Trigonal SnNbSe2Te2 from first principles

SnNbSe2Te2 was derived from WMoSe2Te2 (P3m1; itself made from WSe2 by substitution) by replacing Mo by Nb, then replacing W by Sn.

Method
We optimised the atoms and lattice with plane-wave PBE+D3(BJ) in VASP, keeping the symmetry.

Computing times, on virtual CPUs of a shared server
Method | k-points | One run
PBE+D3(BJ) (VASP) | 14×14×3 | 3.1 min on 1 CPU
One run is the wall time to compute the 6-atom cell from scratch, at fixed geometry with those k-points, plus any analysis of its bands, orbitals and charges, which differs between methods.

A machine-learned potential finds that this structure, once disturbed, distorts and gains at least 38 meV per atom. The density of states is a broadened average over interpolated bands, and can be 20% or more from the value at the Fermi level itself.

Structure
data_SnNbSe2Te2
_symmetry_space_group_name_H-M 'P3m1'
_symmetry_Int_Tables_number 156
_cell_length_a 3.587
_cell_length_b 3.587
_cell_length_c 13.738
_cell_angle_alpha 90
_cell_angle_beta 90
_cell_angle_gamma 120
loop_
_atom_site_label
_atom_site_fract_x
_atom_site_fract_y
_atom_site_fract_z
Se1 0 0 0.908
Se2 0.3333 0.6667 0.1134
Nb1 0 0 0.2274
Te1 0.3333 0.6667 0.366
Te2 0 0 0.6022
Sn1 0.3333 0.6667 0.783

Properties
Method | Formation energy (eV/atom) | Volume per atom (Å³) | Density of states at E_F (states/eV per atom)
PBE+D3(BJ) | −0.319 | 25.52 | 0.76

It has no band gap in PBE+D3(BJ), and the states at the Fermi level are mainly Nb d and Te p. Local-orbital rev-vdW-DF2 in the program CP2K disagrees on the volume per atom, giving 27.72 Å³.